Relaxed structures: Zr3Si3N8

One point defect at a time was put into Zr3Si3N8: N vacancy (next to 2 Si); N vacancy (next to 1 Si); N vacancy (next to 3 Si). The perfect cell has 28 atoms. Its lattice was held, and the atoms relaxed.

Zr3Si3N8 (R3), relaxed in r2SCAN (VASP):
{"group": "R3", "cell": {"a": 9.242, "c": 6.717}, "sites": [["N", "3a", 0, 0, 0.0778], ["N", "3a", 0, 0, 0.4951], ["N", "9b", 0.0251, 0.4451, 0.5346], ["N", "9b", 0.1278, 0.7912, 0.2715], ["Si", "9b", 0.0545, 0.2173, 0.1077], ["Zr", "9b", 0.0931, 0.5529, 0.2286]]}

A neutral N vacancy (next to 2 Si) in Zr3Si3N8 (R3), 28-atom cell, spin-polarized, relaxed in r2SCAN (VASP):
27
Lattice="4.6212 -2.668 4.4779 -4.6212 -2.668 4.4779 0 -5.336 -4.4779" pbc="T T T"
N 0.105 -5.264 -3.861
N -0.104 -5.4 -1.03
Zr 1.602 -6.397 -0.729
Zr -1.879 -6.104 -0.687
Zr -0.019 -3.416 -0.672
Si -2.795 -8.413 0.717
Si -1.079 -1.285 0.808
N -1.777 -7.089 1.315
N 2.421 -6.183 1.255
N -0.506 -2.88 1.392
Zr 0.067 -8.771 1.497
Zr 2.816 -3.6 1.517
Zr -2.999 -3.611 1.571
N 2.181 -1.644 1.809
N -0.091 -5.373 2.737
Si 1.666 -5.713 2.794
Si -1.278 -6.667 2.954
Si -0.464 -3.629 2.976
N -0.571 -8.201 3.579
N -2.114 -3.342 3.601
N 2.159 -6.78 4.047
N -2.559 -6.404 4.045
N 0.591 -2.83 4.026
Si -0.508 -8.911 5.198
N -0.052 -5.357 5.614
N 0.273 -7.915 6.348
N 2.135 -3.794 6.271

A neutral N vacancy (next to 1 Si) in Zr3Si3N8 (R3), 28-atom cell, spin-polarized, relaxed in r2SCAN (VASP):
27
Lattice="4.6212 -2.668 4.4779 -4.6212 -2.668 4.4779 0 -5.336 -4.4779" pbc="T T T"
N -0.007 -5.347 -3.979
N -0.021 -5.278 -1.147
Zr 1.621 -6.318 -0.762
Zr -1.655 -6.336 -0.688
Zr 0.076 -3.374 -0.657
Si 4.078 -6.312 0.691
N -1.88 -7.069 1.342
N 2.383 -6.141 1.309
N -0.731 -2.857 1.371
Zr -2.967 -3.847 1.51
Zr 3.036 -3.483 1.543
Zr 0.525 -8.602 1.659
N 2.032 -1.724 1.776
N -0.017 -5.336 2.794
Si -1.268 -6.665 2.947
Si 1.749 -5.776 2.924
Si -0.507 -3.593 2.992
N 2.795 -4.471 3.529
N -0.668 -8.237 3.552
N -2.185 -3.34 3.563
N 2.042 -7.096 3.959
N -2.49 -6.329 4.081
N 0.378 -2.625 4.079
Si 3.255 -3.912 5.199
Si -2.874 -3.117 5.182
N 0.206 -5.175 5.786
N 0.275 -7.984 6.284

A neutral N vacancy (next to 3 Si) in Zr3Si3N8 (R3), 28-atom cell, spin-polarized, relaxed in r2SCAN (VASP):
{"group": "R3", "cell": {"a": 9.242, "c": 13.434}, "sites": [["N", "3a", 0, 0, 0.2359], ["N", "3a", 0, 0, 0.5405], ["N", "3a", 0, 0, 0.7455], ["N", "9b", 0.005, 0.4621, 0.9696], ["N", "9b", 0.0104, 0.4691, 0.4711], ["N", "9b", 0.1101, 0.7547, 0.6009], ["N", "9b", 0.113, 0.7483, 0.1011], ["Si", "9b", 0.1651, 0.7223, 0.7209], ["Si", "9b", 0.1732, 0.7225, 0.2211], ["Zr", "9b", 0.2089, 0.4276, 0.947], ["Zr", "9b", 0.2099, 0.4267, 0.4485]]}
